Relaxed structures: Cd2ZnS3

Biaxial strain was applied to Cd2ZnS3 in the (001) plane. Positive strain is tensile. Indices refer to the conventional cell of the ordered crystal (C2). The atoms and the rest of the lattice relaxed, so that the only stress is the imposed one.

Cd2ZnS3 (C2), -1% biaxial strain in the (001) plane, relaxed in PBEsol (GPAW):
{"group": "C2", "cell": {"a": 12.558, "b": 5.593, "c": 8.067, "beta": 107.82}, "sites": [["Cd", "2a", 0, 0.9991, 0], ["Cd", "2b", 0, 0.0009, 0.5], ["Cd", "4c", 0.1665, 0.497, 0.3286], ["S", "4c", 0.0105, 0.7351, 0.7556], ["S", "4c", 0.1683, 0.2703, 0.5977], ["S", "4c", 0.1741, 0.2485, 0.0737], ["Zn", "4c", 0.1701, 0.4991, 0.84]]}

Cd2ZnS3 (C2), +1% biaxial strain in the (001) plane, relaxed in PBEsol (GPAW):
{"group": "C2", "cell": {"a": 12.811, "b": 5.706, "c": 7.961, "beta": 109.63}, "sites": [["Cd", "2a", 0, 0.0022, 0], ["Cd", "2b", 0, 0.0026, 0.5], ["Cd", "4c", 0.1662, 0.5011, 0.3278], ["S", "4c", 0.0108, 0.7331, 0.7565], ["S", "4c", 0.1682, 0.2673, 0.5969], ["S", "4c", 0.1742, 0.2462, 0.074], ["Zn", "4c", 0.1702, 0.4999, 0.8398]]}

Cd2ZnS3 (C2), +2% biaxial strain in the (001) plane, relaxed in PBEsol (GPAW):
{"group": "C2", "cell": {"a": 12.939, "b": 5.762, "c": 7.912, "beta": 110.61}, "sites": [["Cd", "2a", 0, 0.0036, 0], ["Cd", "2b", 0, 0.0033, 0.5], ["Cd", "4c", 0.166, 0.503, 0.3275], ["S", "4c", 0.011, 0.7322, 0.757], ["S", "4c", 0.1682, 0.266, 0.5965], ["S", "4c", 0.1742, 0.2452, 0.0742], ["Zn", "4c", 0.1702, 0.5001, 0.8397]]}

Cd2ZnS3 (C2), +2% biaxial strain in the (001) plane, other dimensions held, relaxed in PBEsol (GPAW):
{"group": "C2", "cell": {"a": 12.938, "b": 5.762, "c": 8.029, "beta": 109.04}, "sites": [["Cd", "2a", 0, 0.0021, 0], ["Cd", "2b", 0, 0.0028, 0.5], ["Cd", "4c", 0.1661, 0.502, 0.3281], ["S", "4c", 0.0108, 0.7329, 0.7564], ["S", "4c", 0.1681, 0.2666, 0.5968], ["S", "4c", 0.1741, 0.246, 0.0743], ["Zn", "4c", 0.1702, 0.5, 0.8397]]}
